Relaxed structures: In3AlP4

In In3AlP4, a fraction x of the P atoms was replaced by Sb. Every composition used one cell of 8 atoms with 4 of these sites, and the atoms and the lattice relaxed.

In3AlSbP3 (Pmm2), relaxed in PBE (VASP):
{"group": "Pmm2", "cell": {"a": 4.266, "b": 8.454, "c": 6.031}, "sites": [["Al", "1a", 0, 0, 0.9591], ["In", "1b", 0, 0.5, 0.0149], ["In", "2h", 0.5, 0.258, 0.5137], ["P", "1d", 0.5, 0.5, 0.2589], ["P", "2g", 0, 0.2475, 0.7597], ["Sb", "1c", 0.5, 0, 0.2203]]}

In3AlSb2P2 (Pmm2), relaxed in PBE (VASP):
{"group": "Pmm2", "cell": {"a": 4.385, "b": 8.688, "c": 6.204}, "sites": [["Al", "1a", 0, 0, 0.9698], ["In", "1b", 0, 0.5, 0.9791], ["In", "2h", 0.5, 0.2383, 0.5262], ["P", "2g", 0, 0.2363, 0.7595], ["Sb", "1c", 0.5, 0, 0.2184], ["Sb", "1d", 0.5, 0.5, 0.2612]]}

In3AlSb3P (Pmm2), relaxed in PBE (VASP):
{"group": "Pmm2", "cell": {"a": 4.459, "b": 9.044, "c": 6.326}, "sites": [["Al", "1a", 0, 0, 0.0344], ["In", "1b", 0, 0.5, 0.9869], ["In", "2h", 0.5, 0.224, 0.4854], ["P", "1c", 0.5, 0, 0.2239], ["Sb", "1d", 0.5, 0.5, 0.2607], ["Sb", "2g", 0, 0.2284, 0.7616]]}

In3AlSb4 (Pmm2), relaxed in PBE (VASP):
{"group": "Pmm2", "cell": {"a": 4.615, "b": 9.236, "c": 6.531}, "sites": [["Al", "1a", 0, 0, 0.9984], ["In", "1b", 0, 0.5, 0.001], ["In", "2h", 0.5, 0.2422, 0.4998], ["Sb", "1c", 0.5, 0, 0.2252], ["Sb", "1d", 0.5, 0.5, 0.2582], ["Sb", "2g", 0, 0.2393, 0.7587]]}
